Relaxed structures from a DFT study of N on O's site in SnO (P4/nmm)

They can include metastable forms and reference structures, such as a clean host or a free molecule. Learned potentials proposed many of the starting structures, and made any amorphous part.

A periodic cell (NO23Sn24, charge -1), relaxed in r2SCAN+rVV10:
48
Lattice="7.5891 -3.7946 4.7668 3.7946 7.5891 -4.7668 -3.7946 7.5891 4.7668" pbc="T T T"
Sn 2.839 6.609 -1.162
Sn 6.656 6.656 -1.162
Sn 2.844 10.474 -1.156
Sn 2.835 2.79 -1.131
N 2.85 0.945 0.011
O 0.902 2.889 0.008
O 4.803 2.903 -0.017
O 8.535 2.855 0.022
O 2.847 4.736 0.038
O 6.685 4.784 0
O 4.744 6.637 -0.022
O 0.955 6.65 0.013
O 2.843 8.541 -0.036
O 6.636 8.541 0.002
O 0.944 10.449 -0.002
O 0.887 14.177 -0.006
O 2.849 12.347 0.052
Sn 0.995 0.949 1.133
Sn 4.705 0.959 1.126
Sn 4.761 4.75 1.145
Sn 8.585 4.768 1.137
Sn 0.964 8.549 1.148
Sn 4.731 8.538 1.135
Sn 0.942 4.749 1.166
Sn 0.93 12.335 1.173
Sn 6.653 -0.928 3.592
Sn 2.841 2.834 3.604
Sn 6.647 2.854 3.608
Sn 2.839 6.62 3.601
Sn 6.623 6.637 3.629
Sn -0.953 6.693 3.64
Sn 6.625 10.412 3.618
Sn 2.86 10.458 3.603
O 6.646 -2.848 4.706
O 2.847 8.54 4.693
O 4.766 -0.922 4.754
O 6.636 0.983 4.758
O 4.744 2.849 4.75
O 0.945 2.85 4.763
O 2.863 4.702 4.758
O 6.644 4.751 4.789
O 1.007 6.596 4.768
O 4.714 6.614 4.774
O 6.591 8.506 4.789
Sn 4.761 0.967 5.92
Sn 0.961 4.747 5.924
Sn 4.738 4.729 5.925
Sn 4.696 8.524 5.924

A periodic cell (NO23Sn24, charge +1), relaxed in r2SCAN+rVV10:
48
Lattice="7.5891 -3.7946 4.7668 3.7946 7.5891 -4.7668 -3.7946 7.5891 4.7668" pbc="T T T"
Sn 3.051 2.919 -1.313
Sn 6.522 6.691 -1.155
Sn 2.733 6.631 -1.097
Sn 2.837 10.493 -1.142
O 4.81 2.979 -0.05
O 0.905 10.501 -0.064
O 8.543 2.955 0.041
O 2.713 4.688 0.005
O 6.629 4.862 0.022
O 4.602 6.625 0.013
O 2.781 8.593 -0.017
O 4.718 10.482 0.031
O 6.547 8.519 0.067
O 2.823 12.374 0.08
O 0.854 14.255 0.079
O 1.863 1.814 0.155
O 0.911 6.694 0.159
Sn 4.765 0.974 1.09
Sn 8.482 4.86 1.14
Sn 0.915 8.648 1.146
Sn 0.906 12.327 1.143
Sn 4.701 4.762 1.167
Sn 4.66 8.568 1.17
Sn 0.971 4.881 1.303
Sn 0.617 0.737 1.415
Sn 6.515 -0.931 3.487
Sn 2.837 2.803 3.637
Sn 6.673 2.825 3.624
Sn -0.997 6.636 3.625
Sn 2.854 6.646 3.583
Sn 6.581 6.679 3.573
Sn 2.893 10.527 3.602
Sn 6.598 10.459 3.621
O 4.704 -0.856 4.598
N -0.778 8.544 4.578
O 2.898 4.698 4.743
O 6.626 4.78 4.71
O 0.992 6.623 4.712
O 2.847 8.589 4.674
O 6.574 8.565 4.747
O 6.627 -2.702 4.795
O 6.86 0.767 4.782
O 4.828 2.723 4.759
O 4.7 6.652 4.77
Sn 4.744 0.906 5.92
Sn 4.767 4.741 5.902
Sn 0.974 4.784 5.903
Sn 4.703 8.563 5.909

A periodic cell (NO23Sn24, atomic moments summing to 0.5 μB), relaxed in r2SCAN+rVV10:
48
Lattice="7.5891 -3.7946 4.7668 3.7946 7.5891 -4.7668 -3.7946 7.5891 4.7668" pbc="T T T"
Sn 3.057 2.917 -1.295
Sn 6.558 6.701 -1.162
Sn 2.744 6.632 -1.121
Sn 2.814 10.506 -1.14
O 8.505 2.933 0.032
O 4.812 2.978 -0.025
O 2.762 4.71 -0.014
O 6.63 4.867 0.013
O 4.627 6.649 0.002
O 6.549 8.541 0.035
O 2.787 8.595 -0.029
O 0.9 10.5 -0.021
O 1.964 1.753 0.132
O 0.922 6.672 0.115
O 2.814 12.38 0.103
O 0.848 14.257 0.073
Sn 4.795 0.931 1.11
Sn 8.476 4.853 1.146
Sn 0.925 4.77 1.229
Sn 4.709 4.777 1.166
Sn 0.929 8.607 1.152
Sn 4.67 8.575 1.158
Sn 0.9 12.353 1.16
Sn 0.621 0.785 1.385
Sn 6.592 -0.888 3.563
Sn 2.833 2.831 3.613
Sn 6.646 2.854 3.622
Sn -0.966 6.587 3.59
Sn 2.857 6.623 3.568
Sn 6.582 6.672 3.608
Sn 2.871 10.519 3.593
Sn 6.598 10.46 3.62
O 4.72 -0.859 4.638
N -0.695 8.462 4.562
O 1.018 6.58 4.705
O 2.835 8.578 4.661
O 6.587 -2.767 4.786
O 6.681 0.945 4.789
O 4.765 2.796 4.763
O 0.912 2.9 4.778
O 2.886 4.704 4.752
O 6.627 4.777 4.755
O 4.696 6.648 4.792
O 6.563 8.564 4.765
Sn 4.73 0.949 5.928
Sn 4.748 4.738 5.921
Sn 0.988 4.782 5.923
Sn 4.687 8.573 5.909

A periodic cell (NO49Sn50, charge -1), relaxed in r2SCAN+rVV10:
100
Lattice="0 -11.3837 4.7668 -7.5891 3.7946 9.5336 -11.3837 3.7946 -4.7668" pbc="T T T"
Sn -8.532 -0.983 -1.152
Sn -12.346 -0.946 -1.151
Sn -12.332 2.843 -1.166
Sn -8.533 2.835 -1.169
O -10.482 -4.678 0.002
O -12.364 -2.81 0.014
O -8.529 -2.841 0.048
O -4.709 -2.814 -0.012
O -10.436 -0.954 -0.011
O -6.625 -0.948 -0.012
O -2.814 -0.937 0.008
O -12.333 0.943 0.012
O -8.533 0.938 -0.016
O -4.725 0.946 0.022
O -14.228 2.844 0
O -10.427 2.836 -0.009
Sn -6.696 -6.65 1.131
Sn -10.377 -6.636 1.133
Sn -10.428 0.94 1.142
Sn -6.635 0.94 1.146
Sn -2.797 0.957 1.143
Sn -10.439 -2.841 1.16
Sn -6.621 -2.845 1.151
Sn -2.843 -2.849 1.152
Sn -14.237 0.955 1.153
Sn -14.224 4.744 1.166
Sn -4.735 -8.548 3.602
Sn -0.941 -8.517 3.611
Sn -12.33 -4.745 3.606
Sn -8.534 -4.746 3.608
Sn -4.749 -4.738 3.594
Sn -8.532 -0.953 3.605
Sn -12.336 -0.949 3.621
Sn -4.738 -0.942 3.614
Sn -12.319 2.84 3.613
Sn -8.528 2.84 3.612
Sn -16.128 2.872 3.624
O -0.932 -10.422 4.716
O -4.746 -6.646 4.745
O -6.638 -8.549 4.759
O -2.835 -8.529 4.77
O -12.325 -6.642 4.754
O -8.53 -6.646 4.758
O -14.231 -4.746 4.774
O -10.43 -4.743 4.761
O -6.638 -4.742 4.766
O -2.867 -4.728 4.772
O -12.338 -2.841 4.779
O -8.534 -2.85 4.763
O -4.75 -2.833 4.763
O -10.431 -0.956 4.761
O -6.64 -0.951 4.759
O -14.234 -0.943 4.776
O -12.323 0.947 4.769
O -8.533 0.941 4.753
O -4.742 0.947 4.785
O -16.126 0.964 4.777
O -14.219 2.849 4.752
O -10.411 2.833 4.764
O -6.638 2.842 4.772
O -16.132 4.732 4.809
O -12.299 4.706 4.774
O -18.076 6.582 4.776
Sn -10.432 -6.647 5.906
Sn -6.634 -6.646 5.906
Sn -2.858 -6.632 5.918
Sn -14.236 -2.848 5.925
Sn -10.435 -2.849 5.921
Sn -6.638 -2.841 5.914
Sn -10.424 0.942 5.918
Sn -6.641 0.946 5.933
Sn -14.23 0.957 5.933
Sn -18.037 4.734 5.921
Sn -14.222 4.735 5.923
Sn -4.738 -8.547 8.388
Sn -12.337 -4.766 8.377
Sn -16.13 -4.693 8.401
Sn -8.54 -4.738 8.39
Sn -4.743 -4.725 8.389
Sn -16.124 -1 8.403
Sn -8.558 -0.963 8.381
Sn -12.339 -0.946 8.375
Sn -8.525 2.84 8.377
Sn -12.306 2.858 8.382
O -8.525 -6.64 9.53
O -4.745 -6.639 9.525
O -14.181 -4.811 9.531
O -10.439 -4.757 9.534
O -6.639 -4.734 9.54
O -12.343 -2.862 9.482
O -8.558 -2.851 9.545
N -16.127 -2.847 9.529
O -10.46 -0.962 9.539
O -6.654 -0.951 9.518
O -14.171 -0.896 9.539
O -8.569 0.912 9.525
Sn -10.423 -6.653 10.693
Sn -6.632 -6.639 10.689
Sn -10.479 -2.855 10.678
Sn -6.645 -2.837 10.701

A periodic cell (NO23Sn24, charge -1), relaxed in HSE06:
48
Lattice="7.5891 -3.7946 4.7668 3.7946 7.5891 -4.7668 -3.7946 7.5891 4.7668" pbc="T T T"
Sn 2.835 2.783 -1.121
Sn 2.837 6.613 -1.141
Sn 6.659 6.653 -1.143
Sn 2.847 10.472 -1.141
N 2.846 0.949 0.007
O 0.898 2.891 0.005
O 4.804 2.906 -0.017
O 8.535 2.855 0.021
O 2.845 4.736 0.032
O 6.684 4.787 -0.001
O 0.952 6.647 0.014
O 4.744 6.637 -0.023
O 2.842 8.544 -0.033
O 0.946 10.447 -0.003
O 2.855 12.347 0.043
O 0.887 14.175 -0.006
Sn 1.002 0.952 1.116
Sn 4.692 0.958 1.11
Sn 4.756 4.747 1.124
Sn 8.579 4.765 1.121
Sn 0.961 8.545 1.131
Sn 4.731 8.538 1.117
Sn 0.939 12.335 1.148
Sn 0.948 4.745 1.153
Sn 6.654 -0.933 3.606
Sn 2.844 2.838 3.618
Sn 6.646 2.851 3.62
Sn 2.837 6.623 3.616
Sn 6.622 6.642 3.649
Sn 6.627 10.417 3.638
Sn 2.858 10.453 3.625
Sn -0.952 6.703 3.651
O 6.639 -2.847 4.712
O 2.848 8.539 4.699
O 4.77 -0.92 4.757
O 2.843 0.953 4.767
O 6.637 0.984 4.759
O 0.948 2.85 4.763
O 4.746 2.846 4.753
O 2.862 4.701 4.758
O 6.64 4.751 4.788
O 1.012 6.592 4.769
O 4.712 6.612 4.778
O 6.591 8.506 4.792
Sn 4.764 0.965 5.91
Sn 0.958 4.749 5.911
Sn 4.734 4.728 5.913
Sn 4.699 8.527 5.908

A periodic cell (NO23Sn24, net moment 1 μB), relaxed in HSE06:
48
Lattice="7.5891 -3.7946 4.7668 3.7946 7.5891 -4.7668 -3.7946 7.5891 4.7668" pbc="T T T"
Sn 2.838 2.793 -1.115
Sn 2.846 6.613 -1.147
Sn 6.656 6.66 -1.135
Sn 2.846 10.467 -1.142
N 2.852 0.947 0.006
O 0.897 2.89 0.006
O 4.799 2.898 -0.016
O 8.533 2.851 0.027
O 2.85 4.728 0.025
O 6.686 4.785 0
O 0.95 6.644 0
O 4.742 6.635 -0.011
O 2.844 8.54 -0.035
O 6.64 8.544 0.015
O 0.944 10.448 -0.005
O 4.734 10.44 0.003
O 2.851 12.352 0.034
O 0.889 14.181 0.002
Sn 0.996 0.953 1.116
Sn 4.709 0.956 1.101
Sn 4.76 4.746 1.127
Sn 0.945 4.753 1.14
Sn 8.578 4.764 1.132
Sn 0.96 8.544 1.125
Sn 4.728 8.538 1.128
Sn 0.933 12.331 1.149
Sn 6.642 -0.93 3.618
Sn 2.839 2.833 3.627
Sn 6.641 2.849 3.616
Sn 2.839 6.62 3.616
Sn 6.626 6.639 3.634
Sn 6.625 10.418 3.639
Sn 2.862 10.456 3.624
Sn -0.957 6.692 3.658
O 6.65 -2.844 4.723
O 2.845 8.537 4.704
O 4.765 -0.918 4.771
O 6.638 0.982 4.759
O 4.744 2.85 4.753
O 2.862 4.705 4.76
O 6.646 4.747 4.77
O 1 6.598 4.765
O 4.716 6.616 4.766
O 6.598 8.509 4.783
Sn 4.762 0.973 5.911
Sn 0.957 4.748 5.904
Sn 4.744 4.734 5.903
Sn 4.704 8.521 5.906

A periodic cell (NO23Sn24, charge +1), relaxed in HSE06:
48
Lattice="7.5891 -3.7946 4.7668 3.7946 7.5891 -4.7668 -3.7946 7.5891 4.7668" pbc="T T T"
Sn 3.061 2.919 -1.296
Sn 2.742 6.632 -1.085
Sn 6.531 6.69 -1.144
Sn 2.834 10.497 -1.128
O 0.902 10.504 -0.063
O 4.809 2.989 -0.047
O 8.539 2.956 0.033
O 2.71 4.691 0.002
O 6.636 4.864 0.024
O 4.607 6.63 0.009
O 2.781 8.596 -0.016
O 4.714 10.484 0.03
O 6.544 8.524 0.061
O 2.816 12.378 0.079
O 0.855 14.249 0.068
O 1.886 1.801 0.153
O 0.915 6.697 0.157
Sn 4.771 0.968 1.083
Sn 8.483 4.846 1.136
Sn 0.915 8.65 1.129
Sn 0.903 12.328 1.131
Sn 4.706 4.775 1.152
Sn 4.662 8.572 1.16
Sn 0.969 4.888 1.276
Sn 0.621 0.719 1.392
Sn 6.498 -0.926 3.512
Sn 2.83 2.812 3.644
Sn 6.672 2.826 3.641
Sn -0.991 6.635 3.624
Sn 2.858 6.647 3.607
Sn 6.574 6.676 3.595
Sn 2.886 10.525 3.61
Sn 6.594 10.452 3.633
O 4.703 -0.858 4.614
N -0.761 8.534 4.578
O 2.894 4.694 4.748
O 6.621 4.777 4.714
O 0.997 6.619 4.714
O 2.844 8.594 4.672
O 6.567 8.565 4.746
O 6.629 -2.7 4.797
O 6.863 0.762 4.783
O 4.828 2.719 4.753
O 4.698 6.653 4.782
Sn 4.736 0.912 5.906
Sn 4.758 4.74 5.89
Sn 0.965 4.782 5.89
Sn 4.698 8.568 5.898

A periodic cell (NO23Sn24, net moment 1 μB), relaxed in HSE06:
48
Lattice="7.5891 -3.7946 4.7668 3.7946 7.5891 -4.7668 -3.7946 7.5891 4.7668" pbc="T T T"
Sn 3.075 2.924 -1.282
Sn 6.587 6.694 -1.156
Sn 2.759 6.634 -1.116
Sn 2.802 10.512 -1.116
O 8.492 2.916 0.029
O 4.814 2.985 -0.021
O 2.782 4.722 -0.027
O 10.375 4.791 0.029
O 6.64 4.862 0.006
O 4.644 6.66 -0.016
O 6.556 8.55 0.007
O 2.791 8.596 -0.033
O 0.9 10.497 -0.005
O 2.013 1.733 0.123
O 0.93 6.67 0.081
O 2.804 12.385 0.104
O 0.849 14.252 0.068
Sn 4.813 0.905 1.104
Sn 4.716 4.796 1.14
Sn 8.47 4.829 1.141
Sn 0.935 8.585 1.139
Sn 4.68 8.576 1.127
Sn 0.908 4.76 1.167
Sn 0.901 12.358 1.155
Sn 0.63 0.772 1.361
Sn 6.605 -0.875 3.623
Sn 2.821 2.862 3.621
Sn 6.617 2.88 3.636
Sn -0.954 6.586 3.598
Sn 2.854 6.607 3.582
Sn 6.585 6.669 3.634
Sn 6.591 10.445 3.643
Sn 2.863 10.503 3.607
N -0.659 8.441 4.568
O 4.73 -0.867 4.676
O 1.029 6.559 4.709
O 2.832 8.564 4.656
O 6.62 1.012 4.78
O 4.732 2.833 4.764
O 0.905 2.904 4.775
O 2.876 4.71 4.77
O 6.621 4.776 4.776
O 4.696 6.646 4.793
O 6.557 8.561 4.774
Sn 4.707 0.978 5.908
Sn 0.975 4.778 5.921
Sn 4.728 4.753 5.926
Sn 4.675 8.564 5.896

A periodic cell (NO23Sn24, charge -1), relaxed in DD-RSH-CAM:
48
Lattice="7.5891 -3.7946 4.7668 3.7946 7.5891 -4.7668 -3.7946 7.5891 4.7668" pbc="T T T"
Sn 2.836 2.794 -1.113
Sn 2.838 6.616 -1.123
Sn 6.658 6.652 -1.125
Sn 2.846 10.468 -1.123
N 2.846 0.949 0.006
O 0.899 2.891 0.004
O 4.804 2.904 -0.015
O 8.535 2.856 0.018
O 2.845 4.74 0.031
O 6.682 4.786 -0.004
O 0.951 6.647 0.013
O 4.745 6.638 -0.022
O 2.841 8.544 -0.027
O 0.945 10.446 -0.002
O 2.855 12.343 0.042
O 0.888 14.177 -0.005
Sn 0.992 0.954 1.107
Sn 4.702 0.957 1.102
Sn 0.949 4.745 1.133
Sn 4.755 4.747 1.105
Sn 8.574 4.764 1.104
Sn 0.959 8.544 1.113
Sn 4.733 8.539 1.1
Sn 0.94 12.336 1.128
Sn 6.654 -0.935 3.626
Sn 2.845 2.839 3.636
Sn 6.644 2.849 3.638
Sn 2.836 6.625 3.636
Sn 2.856 10.45 3.644
Sn 6.622 6.642 3.667
Sn -0.952 6.691 3.66
Sn 6.629 10.419 3.656
O 6.634 -2.847 4.715
O 2.852 8.538 4.702
O 4.769 -0.922 4.757
O 2.844 0.953 4.766
O 6.636 0.983 4.76
O 0.949 2.85 4.762
O 4.746 2.846 4.755
O 2.862 4.702 4.759
O 6.639 4.751 4.785
O 1.012 6.592 4.769
O 4.713 6.613 4.777
O 6.593 8.507 4.789
Sn 4.764 0.965 5.892
Sn 0.957 4.75 5.892
Sn 4.734 4.729 5.895
Sn 4.703 8.529 5.89

A periodic cell (NO23Sn24, net moment 1 μB), relaxed in DD-RSH-CAM:
48
Lattice="7.5891 -3.7946 4.7668 3.7946 7.5891 -4.7668 -3.7946 7.5891 4.7668" pbc="T T T"
Sn 2.837 2.798 -1.111
Sn 2.844 6.62 -1.128
Sn 6.654 6.657 -1.115
Sn 2.846 10.463 -1.126
N 2.854 0.948 0.002
O 8.532 2.85 0.021
O 0.893 2.895 0.002
O 4.798 2.898 -0.012
O 2.85 4.732 0.021
O 6.683 4.783 -0.006
O 0.946 6.641 -0.002
O 4.739 6.637 -0.01
O 2.845 8.543 -0.026
O 0.945 10.446 -0.004
O 4.734 10.443 0.001
O 0.888 14.181 0.005
Sn 0.996 0.959 1.106
Sn 4.711 0.953 1.096
Sn 4.758 4.745 1.107
Sn 0.949 4.751 1.123
Sn 8.569 4.761 1.113
Sn 0.957 8.54 1.107
Sn 4.732 8.542 1.111
Sn 0.941 12.331 1.127
Sn 6.64 -0.934 3.638
Sn 2.84 2.838 3.643
Sn 6.636 2.842 3.632
Sn 2.835 6.625 3.635
Sn 2.855 10.447 3.644
Sn 6.626 6.642 3.654
Sn -0.958 6.686 3.663
Sn 6.629 10.426 3.66
O 6.644 -2.841 4.732
O 2.85 8.534 4.716
O 4.763 -0.917 4.772
O 2.85 0.957 4.779
O 6.638 0.98 4.761
O 4.743 2.848 4.756
O 2.864 4.705 4.76
O 6.645 4.744 4.766
O -0.938 4.761 4.796
O 1 6.596 4.764
O 4.714 6.614 4.766
O 6.604 8.511 4.78
Sn 4.766 0.972 5.899
Sn 4.743 4.734 5.885
Sn 0.957 4.751 5.888
Sn 4.715 8.522 5.886

A periodic cell (NO23Sn24, charge +1), relaxed in DD-RSH-CAM:
48
Lattice="7.5891 -3.7946 4.7668 3.7946 7.5891 -4.7668 -3.7946 7.5891 4.7668" pbc="T T T"
Sn 3.07 2.922 -1.27
Sn 2.756 6.64 -1.073
Sn 6.538 6.69 -1.124
Sn 2.83 10.491 -1.11
O 0.902 10.5 -0.054
O 8.534 2.948 0.023
O 4.811 2.992 -0.038
O 2.72 4.705 0.001
O 6.636 4.861 0.02
O 4.616 6.635 0.008
O 2.783 8.596 -0.009
O 0.917 6.703 0.135
O 6.544 8.53 0.052
O 2.815 12.374 0.076
O 0.852 14.243 0.058
O 1.907 1.787 0.152
Sn 4.784 0.961 1.077
Sn 4.712 4.782 1.137
Sn 8.479 4.83 1.12
Sn 0.913 8.644 1.113
Sn 4.668 8.576 1.14
Sn 0.903 12.328 1.113
Sn 0.964 4.906 1.246
Sn 0.627 0.713 1.364
Sn 6.479 -0.922 3.539
Sn -0.984 6.626 3.639
Sn 2.855 6.645 3.623
Sn 6.577 6.674 3.615
Sn 6.589 10.444 3.643
Sn 2.878 10.518 3.628
Sn 2.825 2.821 3.655
Sn 6.66 2.836 3.652
O 4.699 -0.859 4.638
N -0.745 8.522 4.58
O 6.617 4.779 4.721
O 1.002 6.613 4.72
O 2.844 8.589 4.676
O 6.566 8.562 4.746
O 6.621 -2.709 4.798
O 6.848 0.778 4.78
O 4.821 2.728 4.752
O 0.918 2.896 4.793
O 2.89 4.697 4.75
O 4.696 6.653 4.778
Sn 4.725 0.926 5.894
Sn 4.752 4.748 5.878
Sn 0.962 4.778 5.875
Sn 4.7 8.565 5.881

A periodic cell (NO23Sn24, net moment 1 μB), relaxed in DD-RSH-CAM:
48
Lattice="7.5891 -3.7946 4.7668 3.7946 7.5891 -4.7668 -3.7946 7.5891 4.7668" pbc="T T T"
Sn 3.081 2.931 -1.245
Sn 2.776 6.637 -1.107
Sn 6.606 6.7 -1.137
Sn 2.807 10.502 -1.108
O 8.476 2.9 0.031
O 4.817 2.985 -0.013
O 2.809 4.743 -0.027
O 10.361 4.761 0.028
O 6.646 4.863 0
O 4.666 6.668 -0.027
O 2.802 8.592 -0.037
O 6.568 8.561 0.003
O 0.909 10.494 -0.006
O 2.033 1.714 0.124
O 0.938 6.671 0.056
O 2.805 12.375 0.095
O 0.847 14.24 0.063
Sn 4.805 0.887 1.105
Sn 0.899 4.781 1.125
Sn 4.723 4.802 1.121
Sn 8.47 4.821 1.128
Sn 0.941 8.576 1.116
Sn 4.691 8.573 1.106
Sn 0.909 12.35 1.141
Sn 0.629 0.762 1.329
Sn 2.823 2.874 3.643
Sn 6.593 2.893 3.649
Sn -0.946 6.576 3.609
Sn 2.842 6.607 3.604
Sn 6.589 6.666 3.65
Sn 2.855 10.496 3.627
Sn 6.593 -0.863 3.654
Sn 6.581 10.442 3.654
N -0.658 8.42 4.582
O 4.734 -0.864 4.698
O 1.027 6.547 4.72
O 2.815 8.557 4.673
O 6.58 1.056 4.775
O 0.909 2.903 4.775
O 4.711 2.862 4.765
O 2.866 4.72 4.773
O 6.623 4.776 4.78
O 4.692 6.646 4.786
O 6.559 8.558 4.78
Sn 4.705 1.004 5.894
Sn 0.971 4.772 5.908
Sn 4.721 4.756 5.904
Sn 4.674 8.559 5.879
